Relaxed structures: Pt2Cu3Al5

A uniaxial stress strained Pt2Cu3Al5 along [110]. Positive strain is tensile. The atoms and the rest of the lattice relaxed, so that the only stress is the imposed one.

Pt2Cu3Al5 (P4/mmm), +1.2% uniaxial strain along [110], relaxed in r2SCAN (VASP):
{"group": "Cmmm", "cell": {"a": 4.353, "b": 4.423, "c": 14.163}, "sites": [["Al", "2c", 0, 0.5, 0.5], ["Al", "4l", 0, 0.5, 0.0982], ["Al", "4l", 0, 0.5, 0.3046], ["Cu", "2a", 0, 0, 0], ["Cu", "4k", 0, 0, 0.4041], ["Pt", "4k", 0, 0, 0.2033]]}

Pt2Cu3Al5 (P4/mmm), +1.2% uniaxial strain along [110], relaxed in PBEsol (VASP):
{"group": "Cmmm", "cell": {"a": 4.363, "b": 4.436, "c": 14.068}, "sites": [["Al", "2c", 0, 0.5, 0.5], ["Al", "4l", 0, 0.5, 0.0982], ["Al", "4l", 0, 0.5, 0.3045], ["Cu", "2a", 0, 0, 0], ["Cu", "4k", 0, 0, 0.404], ["Pt", "4k", 0, 0, 0.2032]]}

Pt2Cu3Al5 (P4/mmm), +2.4% uniaxial strain along [110], relaxed in r2SCAN (VASP):
{"group": "Cmmm", "cell": {"a": 4.343, "b": 4.475, "c": 14.098}, "sites": [["Al", "2c", 0, 0.5, 0.5], ["Al", "4l", 0, 0.5, 0.0983], ["Al", "4l", 0, 0.5, 0.3044], ["Cu", "2a", 0, 0, 0], ["Cu", "4k", 0, 0, 0.4041], ["Pt", "4k", 0, 0, 0.2032]]}

Pt2Cu3Al5 (P4/mmm), +2.4% uniaxial strain along [110], relaxed in PBEsol (VASP):
{"group": "Cmmm", "cell": {"a": 4.352, "b": 4.488, "c": 14.005}, "sites": [["Al", "2c", 0, 0.5, 0.5], ["Al", "4l", 0, 0.5, 0.0984], ["Al", "4l", 0, 0.5, 0.3044], ["Cu", "2a", 0, 0, 0], ["Cu", "4k", 0, 0, 0.404], ["Pt", "4k", 0, 0, 0.203]]}

Pt2Cu3Al5 (P4/mmm), +3.6% uniaxial strain along [110], relaxed in r2SCAN (VASP):
{"group": "Cmmm", "cell": {"a": 4.338, "b": 4.528, "c": 14.031}, "sites": [["Al", "2c", 0, 0.5, 0.5], ["Al", "4l", 0, 0.5, 0.0984], ["Al", "4l", 0, 0.5, 0.3042], ["Cu", "2a", 0, 0, 0], ["Cu", "4k", 0, 0, 0.4041], ["Pt", "4k", 0, 0, 0.203]]}

Pt2Cu3Al5 (P4/mmm), +3.6% uniaxial strain along [110], relaxed in PBEsol (VASP):
{"group": "Cmmm", "cell": {"a": 4.347, "b": 4.541, "c": 13.934}, "sites": [["Al", "2c", 0, 0.5, 0.5], ["Al", "4l", 0, 0.5, 0.0985], ["Al", "4l", 0, 0.5, 0.3041], ["Cu", "2a", 0, 0, 0], ["Cu", "4k", 0, 0, 0.404], ["Pt", "4k", 0, 0, 0.2028]]}

Pt2Cu3Al5 (P4/mmm), +3.6% uniaxial strain along [110], other dimensions held, relaxed in r2SCAN (VASP):
{"group": "Cmmm", "cell": {"a": 4.37, "b": 4.528, "c": 14.223}, "sites": [["Al", "2c", 0, 0.5, 0.5], ["Al", "4l", 0, 0.5, 0.0987], ["Al", "4l", 0, 0.5, 0.3036], ["Cu", "2a", 0, 0, 0], ["Cu", "4k", 0, 0, 0.4039], ["Pt", "4k", 0, 0, 0.2031]]}

Pt2Cu3Al5 (P4/mmm), +3.6% uniaxial strain along [110], other dimensions held, relaxed in PBEsol (VASP):
{"group": "Cmmm", "cell": {"a": 4.383, "b": 4.541, "c": 14.121}, "sites": [["Al", "2c", 0, 0.5, 0.5], ["Al", "4l", 0, 0.5, 0.0988], ["Al", "4l", 0, 0.5, 0.3036], ["Cu", "2a", 0, 0, 0], ["Cu", "4k", 0, 0, 0.4038], ["Pt", "4k", 0, 0, 0.2029]]}
